Relaxed structures from a DFT study of Er on Y's site in Y3Al5O12 (Ia-3d)

They can include metastable forms and reference structures, such as a clean host or a free molecule. Learned potentials proposed many of the starting structures, and made any amorphous part.

A periodic cell (Al20ErO48Y11), relaxed in r2SCAN:
80
Lattice="6.0052 6.0052 -6.0052 6.0052 6.0052 6.0052 6.0052 -6.0052 -6.0052" pbc="T T T"
O 11.657 0.601 -10.22
Al 10.518 -0.001 -9.011
O 13.227 2.386 -8.64
O 9.382 1.213 -8.407
Al 12.014 2.999 -7.51
O 8.406 3.373 -7.222
O 7.793 -0.37 -6.613
O 6.613 -4.219 -6.378
O 11.409 1.785 -6.377
O 12.615 4.217 -6.378
Al 9.009 -1.502 -6.008
Y 9.01 1.501 -6.008
Al 9.008 4.504 -6.005
Y 15.014 4.502 -6.008
Al 6.01 6.003 -6.005
O 6.61 1.787 -5.637
O 10.226 -0.371 -5.407
O 7.795 5.635 -5.391
O 13.798 6.374 -5.404
O 8.405 -2.632 -4.791
O 14.41 2.631 -4.794
O 9.614 3.372 -4.792
Y 6.007 -3.007 -4.504
Al 6.009 3.006 -4.506
Y 12.011 3.001 -4.509
O 6.376 -0.604 -4.222
O 12.383 0.601 -4.224
O 11.638 5.401 -4.22
O 8.638 1.217 -3.608
O 15.388 4.79 -3.61
O 9.363 7.214 -3.606
O 4.793 2.398 -3.376
O 7.22 3.62 -3.375
O 13.228 8.402 -3.374
Al 3.006 -3.004 -3.005
Y 4.506 -0.002 -3.006
Al 7.507 -0.001 -3.005
Y 10.51 0 -3.006
Al 3.006 3.001 -3.007
Al 9.007 3.005 -3.006
Er 7.507 6.004 -3.005
Al 10.503 6.004 -3.006
Y 13.514 6.004 -3.006
Al 9.005 9.004 -3.005
O 4.793 -2.401 -2.634
O 10.796 2.4 -2.636
O 13.228 3.606 -2.638
O 8.639 -1.216 -2.402
O 2.635 1.215 -2.403
O 9.365 4.794 -2.405
O 6.376 0.604 -1.79
O 5.65 5.403 -1.795
O 11.638 6.606 -1.791
Y 6.007 3.005 -1.505
Al 12.014 3.001 -1.505
Y 12.011 9.007 -1.504
O 8.405 2.631 -1.22
O 3.609 3.373 -1.218
O 9.615 8.639 -1.219
O 4.217 -0.369 -0.606
O 10.226 0.369 -0.603
O 7.796 6.374 -0.624
O 11.407 4.215 -0.373
Al 6.005 0 -0.003
Y 3.003 1.501 0.001
Al 9.008 1.5 -0.003
Y 9.007 4.503 -0.005
Al 6.01 6.006 -0.008
Al 12.01 6.004 -0.003
Al 9.008 7.506 -0.008
O 5.402 1.787 0.369
O 6.612 4.217 0.367
O 11.409 10.224 0.366
O 10.222 6.374 0.6
O 9.614 2.631 1.213
Al 6.008 3.002 1.499
O 8.64 4.788 2.397
O 4.79 3.605 2.63
Al 7.508 6.004 2.999
O 6.377 5.402 4.216

A periodic cell (Al20ErO48Y11, charge +2), relaxed in r2SCAN:
80
Lattice="6.0052 6.0052 -6.0052 6.0052 6.0052 6.0052 6.0052 -6.0052 -6.0052" pbc="T T T"
O 11.685 0.581 -10.221
Al 9.031 -2.973 -9.015
Al 10.527 -0.024 -9.012
O 13.22 2.414 -8.632
O 9.402 1.206 -8.419
Al 11.992 3 -7.5
O 8.434 3.337 -7.203
O 7.792 -0.365 -6.617
O 11.429 1.754 -6.39
O 12.571 4.216 -6.365
O 6.674 -4.301 -6.321
Y 14.942 4.518 -6.052
Al 9 -1.486 -5.994
Y 9.016 1.454 -6.027
Al 9.124 4.359 -5.971
Al 11.988 6 -5.978
O 6.581 1.806 -5.671
O 10.227 -0.373 -5.387
O 13.759 6.398 -5.419
O 7.72 5.059 -4.986
O 8.389 -2.621 -4.794
O 14.453 2.646 -4.793
O 9.754 3.27 -4.766
Al 5.888 3.04 -4.653
Y 5.997 -2.989 -4.493
Y 12.084 2.958 -4.49
O 6.378 -0.583 -4.221
O 12.393 0.589 -4.199
O 11.638 5.393 -4.219
O 7.289 4.031 -3.955
O 9.337 7.21 -3.659
O 8.602 1.289 -3.575
O 15.386 4.792 -3.617
O 4.897 2.479 -3.351
O 13.226 8.399 -3.37
Al 9.006 -2.978 -3.019
Y 4.501 -0.018 -3.024
Al 7.488 0.033 -2.992
Y 10.509 -0.007 -3.011
Al 9.204 2.988 -2.983
Al 10.492 6.004 -3.029
Y 13.511 6.003 -3.005
Al 15.012 8.997 -3.009
Er 7.51 6.177 -2.831
O 4.785 -2.388 -2.633
O 10.873 2.358 -2.583
O 13.266 3.592 -2.611
O 8.626 -1.194 -2.416
O 2.682 1.241 -2.41
O 9.335 4.793 -2.424
O 6.326 0.594 -1.765
O 5.678 5.353 -1.8
O 11.617 6.597 -1.8
Al 12.088 2.968 -1.464
Y 12.001 8.989 -1.546
Y 5.983 2.986 -1.436
O 8.341 2.689 -1.301
O 9.59 8.626 -1.252
O 3.628 3.376 -1.192
O 10.148 0.422 -0.646
O 7.799 6.387 -0.592
O 4.114 -0.347 -0.527
O 11.435 4.186 -0.363
Al 11.818 0.021 -0.016
Al 8.932 1.54 -0.037
Y 3.026 1.567 -0.02
Y 9.016 4.523 0.01
Al 6.009 5.992 0.022
Al 12.012 6.001 -0.014
Al 9.028 7.517 -0.005
O 11.262 10.251 0.264
O 5.381 1.813 0.37
O 6.625 4.216 0.379
O 10.231 6.379 0.613
O 9.583 2.642 1.182
Al 6.014 3.015 1.513
O 8.635 4.788 2.415
O 4.789 3.623 2.628
Al 7.527 6.018 3.032
O 6.411 5.436 4.287

A periodic cell (Al40ErO96Y23), relaxed in r2SCAN:
160
Lattice="0 0 -12.0104 0 12.0104 0 12.0104 0 0" pbc="T T T"
Y 2.998 1.499 -12.006
Al 9.007 1.501 -12.009
Al 3.002 4.504 -12.009
Al 3 10.51 -12.005
Al 0.004 12.009 -12.006
O 5.398 1.787 -11.639
O 6.611 4.217 -11.641
O 0.605 7.795 -11.64
O 11.405 10.224 -11.643
O 7.792 0.368 -11.406
O 4.217 5.637 -11.405
O 10.223 6.374 -11.405
O 1.788 11.64 -11.39
O 9.615 2.631 -10.794
O 2.397 3.371 -10.794
O 8.403 8.64 -10.795
O 3.607 9.375 -10.795
Y 0.003 2.999 -10.511
Al 6.005 3.002 -10.508
Al 0.003 9.013 -10.508
Y 6.003 9.008 -10.51
O 11.661 0.6 -10.214
O 0.368 5.4 -10.222
O 6.374 6.611 -10.222
O 5.633 11.406 -10.221
O 3.353 1.208 -9.608
O 8.642 4.791 -9.611
O 2.631 7.222 -9.611
O 9.38 10.798 -9.612
O 7.221 2.398 -9.376
O 4.789 3.604 -9.377
O 10.799 8.405 -9.377
O 1.214 9.628 -9.377
Er 1.504 -0.001 -9.008
Al 4.495 0 -9.008
Y 7.505 -0.001 -9.009
Al 10.518 0 -9.007
Al 2.999 2.999 -9.007
Al 9.01 3.002 -9.007
Al 1.499 6.006 -9.008
Y 4.503 6.005 -9.007
Al 7.507 6.005 -9.008
Y 10.512 6.007 -9.007
Al 3 9.013 -9.008
Al 9.01 9.009 -9.009
O 1.214 2.384 -8.639
O 10.799 3.607 -8.639
O 4.789 8.407 -8.639
O 7.221 9.613 -8.64
O 9.38 1.213 -8.404
O 2.631 4.789 -8.404
O 8.641 7.22 -8.404
O 3.353 10.803 -8.407
O 5.633 0.604 -7.795
O 6.373 5.401 -7.794
O 0.368 6.612 -7.793
O 11.661 11.411 -7.8
Al 0.003 2.998 -7.507
Y 6.002 3.003 -7.506
Y 0.003 9.012 -7.508
Al 6.006 9.009 -7.507
O 3.607 2.635 -7.221
O 8.403 3.371 -7.22
O 2.397 8.64 -7.221
O 9.615 9.379 -7.222
O 1.788 0.37 -6.626
O 10.223 5.637 -6.61
O 4.217 6.374 -6.61
O 7.792 11.643 -6.611
O 11.405 1.787 -6.373
O 0.605 4.217 -6.376
O 6.61 7.793 -6.375
O 5.399 10.223 -6.376
Al 0.003 0.002 -6.01
Al 6.003 0.001 -6.006
Al 3.001 1.5 -6.01
Y 9.008 1.503 -6.005
Y 3.004 4.502 -6.005
Al 9.008 4.504 -6.006
Al 0 6.006 -6.006
Al 6.005 6.005 -6.005
Al 3.002 7.507 -6.006
Y 9.009 7.508 -6.006
Y 3.001 10.512 -6.01
Al 9.008 10.51 -6.006
O 6.61 1.788 -5.637
O 5.401 4.218 -5.636
O 11.406 7.795 -5.637
O 0.607 10.224 -5.637
O 4.215 0.369 -5.4
O 7.794 5.637 -5.402
O 1.788 6.373 -5.401
O 10.224 11.642 -5.404
O 2.397 2.631 -4.791
O 9.613 3.372 -4.79
O 3.606 8.641 -4.792
O 8.403 9.377 -4.79
Y 0.001 3.003 -4.504
Al 6.005 3.002 -4.504
Al 0.001 9.01 -4.504
Y 6.004 9.009 -4.505
O 0.372 0.604 -4.219
O 11.642 5.4 -4.218
O 5.636 6.61 -4.218
O 6.373 11.407 -4.218
O 8.641 1.214 -3.607
O 3.37 4.79 -3.607
O 9.377 7.22 -3.607
O 2.635 10.796 -3.608
O 4.79 2.398 -3.37
O 7.22 3.607 -3.371
O 1.215 8.403 -3.371
O 10.796 9.614 -3.371
Al 1.503 0 -3.002
Y 4.503 0.001 -3.002
Al 7.506 0 -3.002
Y 10.512 0 -3.002
Al 3.003 3.002 -3.002
Al 9.008 3.002 -3.002
Y 1.501 6.005 -3.003
Al 4.504 6.005 -3.003
Y 7.506 6.005 -3.003
Al 10.51 6.005 -3.003
Al 3.003 9.008 -3.003
Al 9.008 9.008 -3.003
O 10.796 2.397 -2.634
O 1.215 3.607 -2.635
O 7.22 8.404 -2.635
O 4.79 9.614 -2.635
O 2.635 1.215 -2.397
O 9.376 4.791 -2.398
O 3.37 7.22 -2.398
O 8.64 10.797 -2.398
O 6.373 0.605 -1.787
O 5.636 5.4 -1.788
O 11.643 6.61 -1.788
O 0.371 11.407 -1.786
Al 0.001 3.002 -1.501
Y 6.004 3.002 -1.5
Y 0.001 9.008 -1.501
Al 6.005 9.008 -1.502
O 8.403 2.633 -1.214
O 3.607 3.371 -1.213
O 9.613 8.639 -1.215
O 2.398 9.379 -1.214
O 10.225 0.369 -0.599
O 1.788 5.638 -0.605
O 7.794 6.373 -0.604
O 4.215 11.642 -0.604
O 0.606 1.787 -0.369
O 11.406 4.217 -0.369
O 5.4 7.793 -0.369
O 6.61 10.223 -0.369
Al 6.003 -0.001 0.001
Y 9.01 4.502 0.001
Al 0 6.005 0.001
Al 6.005 6.005 0
Y 3.003 7.509 0
Al 9.008 7.507 0
Y 9.008 10.508 0

A periodic cell (Al40ErO96Y23, charge +2), relaxed in r2SCAN:
160
Lattice="0 0 -12.0104 0 12.0104 0 12.0104 0 0" pbc="T T T"
Al 8.948 1.515 -11.998
Al 3 4.516 -12.001
Al 3.115 10.364 -11.986
Al 5.983 12.008 -11.989
O 0.585 7.803 -11.671
O 11.271 10.239 -11.737
O 5.384 1.789 -11.643
O 6.612 4.213 -11.642
O 7.758 0.362 -11.4
O 4.219 5.632 -11.388
O 10.236 6.37 -11.403
O 1.719 11.061 -10.987
O 9.615 2.619 -10.794
O 2.386 3.38 -10.798
O 8.451 8.635 -10.806
O 3.741 9.281 -10.778
Al 11.898 9.032 -10.654
Al 6.012 3.001 -10.511
Y 12.005 3.013 -10.495
Y 6.078 8.958 -10.518
O 11.687 0.571 -10.216
O 0.382 5.414 -10.223
O 6.393 6.607 -10.231
O 5.625 11.392 -10.223
O 1.281 10.036 -9.96
O 3.331 1.209 -9.655
O 8.65 4.782 -9.614
O 2.606 7.294 -9.592
O 9.389 10.794 -9.625
O 7.225 2.389 -9.38
O 4.79 3.601 -9.382
O 10.906 8.476 -9.355
Al 4.487 0.004 -9.033
Y 7.507 0 -9.007
Al 3.01 3.033 -9.014
Al 9.009 2.993 -9.006
Al 1.501 6.037 -9.004
Y 4.525 5.992 -9.006
Al 7.529 6.009 -9.013
Y 10.521 5.974 -9.002
Al 3.197 8.991 -8.995
Al 9.031 9.028 -9.01
Al 10.527 11.984 -9.002
Er 1.502 0.172 -8.835
O 1.215 2.412 -8.621
O 10.801 3.609 -8.637
O 4.867 8.382 -8.612
O 7.256 9.618 -8.645
O 9.402 1.202 -8.405
O 2.637 4.814 -8.421
O 8.683 7.232 -8.435
O 3.327 10.801 -8.437
O 5.612 0.602 -7.805
O 6.385 5.411 -7.802
O 0.362 6.627 -7.785
O 11.684 11.362 -7.798
Y 6.012 3.003 -7.509
Al 12 3.015 -7.485
Al 6.067 9.02 -7.493
Y 11.969 8.973 -7.427
O 2.36 8.684 -7.307
O 3.593 2.635 -7.234
O 8.41 3.361 -7.22
O 9.63 9.375 -7.218
O 1.789 0.386 -6.596
O 10.225 5.633 -6.606
O 4.214 6.397 -6.635
O 7.789 11.637 -6.618
O 11.421 1.773 -6.371
O 0.61 4.221 -6.366
O 6.641 7.792 -6.371
O 5.399 10.224 -6.388
Al 2.982 7.524 -6.057
Al 6.005 0.002 -6.014
Al 3.014 1.522 -5.992
Y 9.002 1.498 -6.004
Y 3.006 4.52 -6.007
Al 9.012 4.493 -6
Al 6.006 6.007 -6.011
Al 12.008 5.995 -6.002
Y 8.992 7.494 -5.996
Y 3.009 10.523 -5.994
Al 9.002 10.507 -6.006
Al 12.004 12.003 -5.974
O 6.604 1.787 -5.646
O 5.39 4.221 -5.648
O 11.401 7.806 -5.629
O 0.617 10.219 -5.627
O 4.213 0.37 -5.398
O 7.792 5.623 -5.404
O 1.781 6.395 -5.425
O 10.225 11.636 -5.406
O 2.393 2.641 -4.786
O 9.624 3.359 -4.786
O 3.58 8.651 -4.83
O 8.401 9.375 -4.794
Al 6.002 3.007 -4.514
Y 12.008 3 -4.487
Al 0.003 9.016 -4.491
Y 6.005 9.002 -4.51
O 0.366 0.586 -4.193
O 11.651 5.397 -4.221
O 5.631 6.611 -4.23
O 6.364 11.403 -4.225
O 8.629 1.205 -3.596
O 3.363 4.786 -3.61
O 9.382 7.212 -3.621
O 2.621 10.794 -3.593
O 4.789 2.401 -3.374
O 7.222 3.603 -3.384
O 1.215 8.4 -3.37
O 10.795 9.629 -3.375
Al 1.502 0.003 -2.971
Y 4.493 0.006 -3.032
Y 10.489 0.002 -3.015
Al 3.006 3.005 -3.012
Al 9.008 2.996 -3.001
Y 1.502 5.998 -3.009
Al 4.505 5.999 -3.015
Y 7.507 5.995 -3.012
Al 10.508 5.992 -3.008
Al 3.004 8.999 -3.016
Al 8.998 8.996 -3.014
Al 7.485 12.004 -2.999
O 10.8 2.372 -2.61
O 1.223 3.582 -2.612
O 7.214 8.395 -2.646
O 4.778 9.615 -2.637
O 2.641 1.222 -2.38
O 9.383 4.777 -2.396
O 3.372 7.215 -2.414
O 8.621 10.786 -2.4
O 6.331 0.572 -1.775
O 5.632 5.386 -1.795
O 11.642 6.593 -1.792
O 0.397 11.425 -1.714
Al 0.021 2.95 -1.483
Y 6.021 3.011 -1.513
Al 5.995 8.985 -1.518
Y 11.995 8.982 -1.546
O 8.373 2.637 -1.216
O 3.613 3.378 -1.201
O 9.604 8.618 -1.242
O 2.418 9.347 -1.204
O 10.148 0.395 -0.625
O 1.789 5.637 -0.607
O 7.8 6.361 -0.612
O 4.109 11.662 -0.531
O 11.434 4.177 -0.357
O 5.41 7.766 -0.388
O 6.564 10.211 -0.372
O 0.643 1.7 -0.323
Al 11.818 0.011 -0.015
Y 3.045 1.58 -0.033
Y 9.009 4.497 -0.005
Al 0 5.991 -0.008
Al 6.016 5.993 -0.011
Y 3.019 7.461 -0.025
Al 9.019 7.489 -0.022
Y 8.937 10.5 -0.05

A periodic cell (Al20ErO48Y11, charge +2), relaxed in HSE06:
80
Lattice="6.0052 6.0052 -6.0052 6.0052 6.0052 6.0052 6.0052 -6.0052 -6.0052" pbc="T T T"
O 11.676 0.582 -10.225
Al 9.029 -2.971 -9.016
Al 10.523 -0.024 -9.012
O 13.216 2.419 -8.64
O 9.396 1.202 -8.419
Al 11.991 3.003 -7.503
O 8.439 3.336 -7.198
O 7.799 -0.357 -6.613
O 11.433 1.755 -6.393
O 12.572 4.212 -6.363
O 6.676 -4.297 -6.316
Y 14.94 4.515 -6.058
Al 9.002 -1.486 -5.994
Y 9.019 1.466 -6.026
Al 9.128 4.357 -5.966
Al 11.99 5.999 -5.976
O 6.575 1.812 -5.675
O 10.221 -0.365 -5.386
O 13.763 6.394 -5.42
O 7.718 5.035 -4.977
O 8.391 -2.625 -4.798
O 14.453 2.648 -4.798
O 9.761 3.267 -4.765
Al 5.885 3.045 -4.654
Y 5.998 -2.987 -4.49
Y 12.084 2.952 -4.497
O 6.376 -0.581 -4.218
O 12.389 0.589 -4.197
O 11.647 5.395 -4.214
O 7.292 4.038 -3.978
O 9.341 7.208 -3.664
O 8.611 1.283 -3.571
O 15.378 4.796 -3.615
O 13.221 8.402 -3.362
O 4.903 2.487 -3.346
Al 9.007 -2.977 -3.02
Y 4.505 -0.019 -3.022
Al 7.489 0.034 -2.99
Y 10.51 -0.01 -3.014
Al 9.214 2.983 -2.977
Al 10.496 6.003 -3.03
Y 13.513 6.007 -3.005
Al 15.012 8.998 -3.007
Er 7.508 6.174 -2.835
O 4.787 -2.386 -2.64
O 10.879 2.355 -2.585
O 13.262 3.59 -2.617
O 8.63 -1.192 -2.416
O 2.688 1.238 -2.413
O 9.344 4.79 -2.424
O 6.321 0.592 -1.767
O 5.673 5.347 -1.802
O 11.623 6.596 -1.803
Al 12.09 2.968 -1.464
Y 12.001 8.99 -1.542
Y 5.975 2.982 -1.428
O 8.338 2.693 -1.298
O 9.586 8.623 -1.251
O 3.628 3.374 -1.19
O 10.141 0.421 -0.65
O 7.803 6.375 -0.586
O 4.107 -0.341 -0.517
O 11.439 4.182 -0.357
Al 11.806 0.028 -0.021
Al 8.929 1.542 -0.037
Y 3.035 1.576 -0.023
Y 9.014 4.517 0.012
Al 6.007 5.991 0.023
Al 12.013 6.003 -0.013
Al 9.028 7.513 -0.003
O 11.256 10.25 0.26
O 5.381 1.815 0.369
O 6.622 4.212 0.376
O 10.227 6.37 0.613
O 9.58 2.648 1.178
Al 6.012 3.016 1.516
O 8.639 4.793 2.418
O 4.792 3.625 2.635
Al 7.525 6.019 3.034
O 6.402 5.439 4.284

A periodic cell (Al20ErO48Y11), relaxed in HSE06:
80
Lattice="6.0052 6.0052 -6.0052 6.0052 6.0052 6.0052 6.0052 -6.0052 -6.0052" pbc="T T T"
O 11.637 0.603 -10.226
Al 10.506 -0.001 -9.01
O 13.223 2.403 -8.646
O 9.371 1.212 -8.407
Al 12.01 3.002 -7.509
O 8.406 3.365 -7.22
O 7.797 -0.366 -6.611
O 6.612 -4.217 -6.373
O 11.408 1.792 -6.37
O 12.615 4.212 -6.372
Al 9.008 -1.502 -6.007
Al 6.006 -0.002 -6.007
Al 12.009 0.001 -6.007
Y 9.007 1.499 -6.01
Al 9.011 4.5 -6.008
Y 15.015 4.505 -6.008
O 6.61 1.791 -5.644
O 10.217 -0.364 -5.403
O 7.798 5.636 -5.407
O 13.803 6.37 -5.405
O 8.406 -2.639 -4.795
O 14.412 2.638 -4.798
O 9.615 3.362 -4.798
Y 6.006 -3.007 -4.511
Al 6.005 3.002 -4.508
Y 12.013 3.004 -4.503
O 6.37 -0.604 -4.216
O 12.377 0.604 -4.216
O 11.649 5.401 -4.219
O 8.646 1.209 -3.61
O 15.376 4.792 -3.61
O 9.386 7.221 -3.609
O 4.795 2.399 -3.37
O 7.217 3.602 -3.371
O 13.223 8.404 -3.371
Y 4.503 0.001 -3.005
Al 7.507 0 -3.006
Y 10.511 -0.002 -3.004
Al 3.003 3.001 -3.005
Al 9.011 3 -3.006
Er 7.511 6.003 -3.006
Al 10.516 6.004 -3.005
Y 13.511 6.004 -3.005
O 4.796 -2.4 -2.643
O 10.804 2.396 -2.641
O 13.223 3.606 -2.64
O 8.644 -1.211 -2.401
O 2.639 1.21 -2.402
O 9.386 4.786 -2.402
O 6.37 0.602 -1.795
O 5.631 5.401 -1.788
O 11.649 6.609 -1.792
Y 6.005 3.004 -1.505
Al 12.013 3 -1.503
Y 12.012 9.006 -1.505
O 8.406 2.637 -1.215
O 3.606 3.366 -1.212
O 9.614 8.645 -1.213
O 4.215 -0.366 -0.607
O 10.219 0.364 -0.606
O 7.798 6.372 -0.605
O 11.409 4.212 -0.367
Al 6.006 0 -0.004
Y 3.003 1.498 -0.001
Al 9.008 1.501 -0.004
Y 9.011 4.505 -0.006
Al 9.011 7.507 -0.003
O 5.404 1.792 0.361
O 6.612 4.215 0.36
O 11.408 10.217 0.36
O 10.22 6.368 0.602
O 9.611 2.638 1.207
Al 6.008 3.003 1.496
O 8.645 4.794 2.396
O 4.799 3.606 2.634
Al 3.006 3.003 3.001
Al 9.009 3.003 2.998
Al 7.508 6.005 3
O 6.372 5.4 4.21
Al 6.006 6.002 6.002

A periodic cell (Al20ErO48Y11, charge +1, net moment 1 μB), relaxed in HSE06:
80
Lattice="6.0052 6.0052 -6.0052 6.0052 6.0052 6.0052 6.0052 -6.0052 -6.0052" pbc="T T T"
O 11.649 0.626 -10.233
Al 9.006 -2.997 -9.006
Al 10.513 0.011 -9.015
Al 9.013 2.993 -9.01
O 13.271 2.287 -8.475
O 9.374 1.214 -8.412
Al 11.97 2.996 -7.452
O 8.423 3.363 -7.22
O 7.785 -0.378 -6.602
O 6.617 -4.216 -6.377
O 12.606 4.21 -6.358
O 11.35 1.785 -6.344
Al 8.978 -1.52 -5.986
Al 11.934 0.005 -6.016
Y 8.983 1.494 -5.993
Al 9.021 4.499 -6.011
Y 15.017 4.522 -6.001
O 6.592 1.789 -5.649
O 10.199 -0.388 -5.396
O 7.799 5.632 -5.415
O 13.806 6.37 -5.402
O 8.366 -2.665 -4.755
O 14.423 2.653 -4.801
O 9.605 3.373 -4.784
Y 5.994 -3.002 -4.533
Al 5.997 3 -4.513
Y 12.009 3.011 -4.493
O 6.354 -0.602 -4.226
O 12.39 0.589 -4.247
O 11.64 5.407 -4.214
O 8.641 1.2 -3.608
O 15.387 4.796 -3.604
O 9.366 7.206 -3.607
O 4.792 2.395 -3.37
O 7.218 3.596 -3.379
O 13.238 8.415 -3.384
Er 7.509 5.91 -3.105
Y 4.506 0.006 -2.997
Al 7.502 -0.013 -3.011
Y 10.509 -0.006 -3.01
Al 9.014 2.984 -3.002
Al 10.508 6 -2.995
Y 13.515 6.005 -3.007
Al 9.08 8.998 -3
O 4.836 -2.426 -2.654
O 10.803 2.386 -2.641
O 13.221 3.608 -2.642
O 8.63 -1.241 -2.415
O 2.637 1.211 -2.41
O 9.372 4.784 -2.377
O 6.375 0.596 -1.794
O 5.651 5.406 -1.804
O 11.648 6.603 -1.791
Y 6.002 2.996 -1.512
Al 12.015 2.992 -1.51
Y 12.038 9.023 -1.514
O 8.401 2.633 -1.216
O 3.592 3.362 -1.196
O 9.673 8.673 -1.22
O 7.749 6.55 -0.721
O 4.221 -0.364 -0.61
O 10.22 0.364 -0.621
O 11.403 4.194 -0.36
Al 6.011 0.005 0.002
Al 12.008 0.003 -0.022
Y 3.012 1.494 -0.01
Al 9.007 1.494 -0.014
Y 9.028 4.47 0.001
Al 12.011 6.003 -0.013
Al 9.059 7.568 -0.007
O 6.653 4.26 0.334
O 5.42 1.812 0.356
O 11.418 10.232 0.366
O 10.178 6.354 0.573
O 9.621 2.644 1.189
Al 6.038 3.027 1.48
O 8.663 4.784 2.396
O 4.817 3.615 2.611
Al 7.514 6 2.986
O 6.375 5.404 4.199

A periodic cell (Al20ErO48Y11, charge +2), relaxed in DD-RSH-CAM:
80
Lattice="6.0052 6.0052 -6.0052 6.0052 6.0052 6.0052 6.0052 -6.0052 -6.0052" pbc="T T T"
O 11.66 0.565 -10.236
Al 9.029 -2.97 -9.017
Al 10.517 -0.025 -9.016
Al 9.011 2.994 -9.011
O 13.213 2.434 -8.64
O 9.391 1.201 -8.432
Al 11.991 3.003 -7.501
O 8.463 3.328 -7.192
O 7.799 -0.351 -6.597
O 11.449 1.757 -6.389
O 12.561 4.21 -6.359
O 6.663 -4.296 -6.318
Y 14.94 4.512 -6.061
Al 8.999 -1.482 -5.993
Y 9.023 1.46 -6.027
Al 9.132 4.347 -5.953
Al 11.99 5.999 -5.976
O 6.552 1.819 -5.682
O 10.221 -0.365 -5.397
O 13.762 6.392 -5.437
O 7.728 5.01 -4.976
O 8.411 -2.624 -4.798
O 14.463 2.651 -4.801
O 9.757 3.253 -4.761
Al 5.881 3.057 -4.664
Y 6.003 -2.988 -4.496
Y 12.085 2.949 -4.497
O 6.373 -0.564 -4.215
O 12.389 0.579 -4.194
O 11.655 5.412 -4.215
O 7.283 4.04 -4.004
O 8.617 1.276 -3.551
O 15.37 4.796 -3.598
O 9.357 7.212 -3.65
O 13.22 8.419 -3.356
O 4.909 2.512 -3.349
Al 9.007 -2.975 -3.018
Y 4.505 -0.024 -3.03
Al 7.486 0.034 -2.989
Y 10.509 -0.012 -3.018
Al 9.23 2.973 -2.97
Al 10.504 5.999 -3.03
Y 13.512 6.005 -3.005
Er 7.505 6.167 -2.844
O 4.795 -2.4 -2.644
O 10.888 2.365 -2.582
O 13.263 3.573 -2.619
O 8.63 -1.189 -2.426
O 2.694 1.235 -2.424
O 9.358 4.781 -2.44
O 6.315 0.581 -1.77
O 5.657 5.36 -1.798
O 11.629 6.583 -1.804
Al 12.094 2.97 -1.462
Y 11.996 8.987 -1.543
Y 5.964 2.985 -1.424
O 8.352 2.694 -1.295
O 3.615 3.376 -1.184
O 9.569 8.626 -1.249
O 10.131 0.423 -0.64
O 7.806 6.376 -0.572
O 4.1 -0.344 -0.493
O 11.456 4.18 -0.356
Al 11.79 0.034 -0.032
Al 8.926 1.543 -0.035
Y 3.043 1.582 -0.019
Y 9.012 4.517 0.014
Al 6.007 5.993 0.025
Al 12.008 6.005 -0.011
Al 9.028 7.515 -0.002
O 11.26 10.254 0.246
O 5.394 1.82 0.371
O 6.604 4.212 0.376
O 10.22 6.367 0.6
O 9.563 2.65 1.175
Al 6.014 3.018 1.518
O 8.641 4.795 2.436
O 4.793 3.613 2.636
Al 7.529 6.022 3.033
O 6.397 5.459 4.275

A periodic cell (Al20ErO48Y11), relaxed in DD-RSH-CAM:
80
Lattice="6.0052 6.0052 -6.0052 6.0052 6.0052 6.0052 6.0052 -6.0052 -6.0052" pbc="T T T"
O 11.643 0.591 -10.224
Al 10.51 0 -9.011
O 13.221 2.413 -8.649
O 9.372 1.208 -8.421
Al 12.012 3.001 -7.509
O 8.421 3.364 -7.215
O 7.801 -0.364 -6.597
O 6.597 -4.21 -6.369
O 11.425 1.791 -6.372
O 12.6 4.21 -6.37
Al 9.01 -1.502 -6.008
Al 6.008 -0.001 -6.008
Y 9.01 1.498 -6.007
Al 9.009 4.504 -6.008
Y 15.013 4.505 -6.008
O 6.596 1.794 -5.646
O 10.218 -0.364 -5.417
O 7.8 5.644 -5.42
O 13.806 6.368 -5.419
O 8.42 -2.642 -4.8
O 14.426 2.639 -4.801
O 9.597 3.366 -4.799
Y 6.004 -3.001 -4.505
Al 6.007 3.002 -4.507
Y 12.011 3 -4.508
O 6.37 -0.587 -4.215
O 12.374 0.587 -4.215
O 11.65 5.416 -4.214
O 8.646 1.209 -3.594
O 15.378 4.795 -3.595
O 9.378 7.217 -3.597
O 4.798 2.414 -3.368
O 7.215 3.591 -3.367
O 13.22 8.418 -3.368
Y 4.505 -0.002 -3.006
Al 7.508 -0.001 -3.005
Y 10.509 0 -3.007
Al 9.01 3 -3.004
Er 7.508 6.005 -3.005
Al 10.511 6.004 -3.006
Y 13.516 6.005 -3.006
O 4.797 -2.416 -2.642
O 10.805 2.411 -2.644
O 13.22 3.591 -2.644
O 8.647 -1.21 -2.416
O 2.642 1.208 -2.419
O 9.379 4.791 -2.414
O 6.369 0.587 -1.797
O 5.637 5.413 -1.792
O 11.65 6.592 -1.797
Y 6.004 3 -1.503
Al 12.012 3.001 -1.505
Y 12.012 9.007 -1.506
O 8.421 2.64 -1.211
O 3.592 3.364 -1.212
O 9.598 8.644 -1.212
O 4.213 -0.362 -0.59
O 10.217 0.362 -0.594
O 7.801 6.365 -0.593
O 11.424 4.21 -0.365
Al 6.008 -0.001 -0.003
Y 3.006 1.502 -0.005
Al 9.01 1.501 -0.003
Y 9.011 4.502 0
Al 6.005 6.003 -0.002
Al 9.009 7.505 -0.004
O 5.419 1.793 0.36
O 6.596 4.209 0.359
O 11.425 10.217 0.359
O 10.219 6.367 0.584
O 9.597 2.64 1.206
Al 6.006 3.002 1.499
O 8.647 4.795 2.413
O 4.799 3.593 2.638
Al 3.004 3.003 2.998
Al 9.008 3.001 3
Al 7.508 6.004 2.999
Al 9.008 9.007 2.999
O 6.368 5.417 4.208
Al 6.005 6.005 6.001
